Relaxed structures: BaAgGa3

One point defect at a time was put into BaAgGa3: Ga-on-Ag antisite; Ba vacancy. The perfect cell has 25 atoms. Its lattice was held, and the atoms relaxed.

BaAgGa3 (I4mm), relaxed in r2SCAN+D4+SOC:
{"group": "I4mm", "cell": {"a": 4.507, "c": 11.139}, "sites": [["Ag", "2a", 0, 0, 0.6258], ["Ba", "2a", 0, 0, 0.0001], ["Ga", "2a", 0, 0, 0.3832], ["Ga", "4b", 0, 0.5, 0.2533]]}

A neutral Ga-on-Ag antisite in BaAgGa3 (I4mm), 25-atom cell, relaxed in r2SCAN:
{"group": "I4", "cell": {"a": 10.145, "c": 11.174}, "sites": [["Ag", "8c", 0.1008, 0.7009, 0.3263], ["Ba", "2a", 0, 0, 0.2008], ["Ba", "8c", 0.1005, 0.6994, 0.7013], ["Ga", "2a", 0, 0, 0.5842], ["Ga", "2a", 0, 0, 0.8244], ["Ga", "4b", 0, 0.5, 0.4518], ["Ga", "8c", 0.0984, 0.1982, 0.9527], ["Ga", "8c", 0.0988, 0.1991, 0.4535], ["Ga", "8c", 0.1011, 0.6993, 0.0825]]}

A neutral Ga-on-Ag antisite in BaAgGa3 (I4mm), 25-atom cell, relaxed in PBEsol:
{"group": "I4", "cell": {"a": 10.054, "c": 10.999}, "sites": [["Ag", "8c", 0.101, 0.7004, 0.3267], ["Ba", "2a", 0, 0, 0.2007], ["Ba", "8c", 0.1002, 0.7, 0.6997], ["Ga", "2a", 0, 0, 0.5831], ["Ga", "2a", 0, 0, 0.8232], ["Ga", "4b", 0, 0.5, 0.4517], ["Ga", "8c", 0.099, 0.1984, 0.9526], ["Ga", "8c", 0.0996, 0.2009, 0.4526], ["Ga", "8c", 0.1002, 0.6997, 0.0854]]}

A neutral Ga-on-Ag antisite in BaAgGa3 (I4mm), 25-atom cell, relaxed in r2SCAN+D4+SOC:
{"group": "I4", "cell": {"a": 10.078, "c": 11.139}, "sites": [["Ag", "8c", 0.1007, 0.701, 0.3259], ["Ba", "2a", 0, 0, 0.2005], ["Ba", "8c", 0.1005, 0.6993, 0.7011], ["Ga", "2a", 0, 0, 0.5848], ["Ga", "2a", 0, 0, 0.8241], ["Ga", "4b", 0, 0.5, 0.4521], ["Ga", "8c", 0.0984, 0.1982, 0.9527], ["Ga", "8c", 0.0988, 0.199, 0.4539], ["Ga", "8c", 0.1012, 0.6993, 0.0826]]}

A neutral Ba vacancy in BaAgGa3 (I4mm), 25-atom cell, relaxed in r2SCAN:
{"group": "I4", "cell": {"a": 10.145, "c": 11.174}, "sites": [["Ag", "2a", 0, 0, 0.622], ["Ag", "8c", 0.1036, 0.7025, 0.1254], ["Ba", "8c", 0.1043, 0.6956, 0.5009], ["Ga", "2a", 0, 0, 0.3924], ["Ga", "4b", 0, 0.5, 0.2501], ["Ga", "8c", 0.0917, 0.1878, 0.2513], ["Ga", "8c", 0.0928, 0.1912, 0.7591], ["Ga", "8c", 0.1056, 0.6987, 0.8796]]}

A neutral Ba vacancy in BaAgGa3 (I4mm), 25-atom cell, relaxed in PBEsol:
{"group": "I4", "cell": {"a": 10.054, "c": 10.999}, "sites": [["Ag", "2a", 0, 0, 0.622], ["Ag", "8c", 0.1024, 0.7015, 0.1257], ["Ba", "8c", 0.1029, 0.6975, 0.499], ["Ga", "2a", 0, 0, 0.3897], ["Ga", "4b", 0, 0.5, 0.2512], ["Ga", "8c", 0.0951, 0.1932, 0.2512], ["Ga", "8c", 0.0955, 0.1937, 0.7564], ["Ga", "8c", 0.1024, 0.7009, 0.8841]]}

A neutral Ba vacancy in BaAgGa3 (I4mm), 25-atom cell, relaxed in r2SCAN+D4+SOC:
{"group": "I4", "cell": {"a": 10.078, "c": 11.139}, "sites": [["Ag", "2a", 0, 0, 0.6218], ["Ag", "8c", 0.1036, 0.7028, 0.1248], ["Ba", "8c", 0.1042, 0.6957, 0.5007], ["Ga", "2a", 0, 0, 0.3928], ["Ga", "4b", 0, 0.5, 0.2502], ["Ga", "8c", 0.0917, 0.1881, 0.2514], ["Ga", "8c", 0.093, 0.1914, 0.759], ["Ga", "8c", 0.1054, 0.6989, 0.8803]]}
